Relaxed structures: BaCa2MgSnSiO8

In BaCa2MgSnSiO8, every Mg atom was replaced by Cu or Zn. Each began in the structure of BaCa2MgSnSiO8, and the atoms and the lattice relaxed within its symmetry.

BaCa2MgSnSiO8 (P3), relaxed in r2SCAN (VASP):
{"group": "P3", "cell": {"a": 5.56, "c": 7.046}, "sites": [["Ba", "1a", 0, 0, 0.0115], ["Ca", "1b", "1/3", "2/3", 0.3629], ["Ca", "1c", "2/3", "1/3", 0.6417], ["Mg", "1a", 0, 0, 0.4886], ["O", "1b", "1/3", "2/3", 0.0595], ["O", "1c", "2/3", "1/3", 0.9911], ["O", "3d", 0.0757, 0.3264, 0.6595], ["O", "3d", 0.3583, 0.2379, 0.3171], ["Si", "1c", "2/3", "1/3", 0.2226], ["Sn", "1b", "1/3", "2/3", 0.7922]]}

BaCa2CuSnSiO8 (P3), spin-polarized, unstable to distortion according to a learned potential, relaxed in PBEsol (VASP):
{"group": "P3", "cell": {"a": 5.54, "c": 7.022}, "sites": [["Ba", "1a", 0, 0, 0.0183], ["Ca", "1b", "1/3", "2/3", 0.3669], ["Ca", "1c", "2/3", "1/3", 0.6385], ["Cu", "1a", 0, 0, 0.4911], ["O", "1b", "1/3", "2/3", 0.064], ["O", "1c", "2/3", "1/3", 0.9861], ["O", "3d", 0.0728, 0.325, 0.6589], ["O", "3d", 0.3583, 0.2479, 0.3145], ["Si", "1c", "2/3", "1/3", 0.2194], ["Sn", "1b", "1/3", "2/3", 0.7958]]}

BaCa2ZnSnSiO8 (P3), unstable to distortion according to a learned potential, relaxed in PBEsol (VASP):
{"group": "P3", "cell": {"a": 5.561, "c": 7.028}, "sites": [["Ba", "1a", 0, 0, 0.0146], ["Ca", "1b", "1/3", "2/3", 0.364], ["Ca", "1c", "2/3", "1/3", 0.6421], ["O", "1b", "1/3", "2/3", 0.0624], ["O", "1c", "2/3", "1/3", 0.9866], ["O", "3d", 0.0696, 0.3264, 0.6615], ["O", "3d", 0.3589, 0.2474, 0.3142], ["Si", "1c", "2/3", "1/3", 0.2195], ["Sn", "1b", "1/3", "2/3", 0.7945], ["Zn", "1a", 0, 0, 0.4894]]}
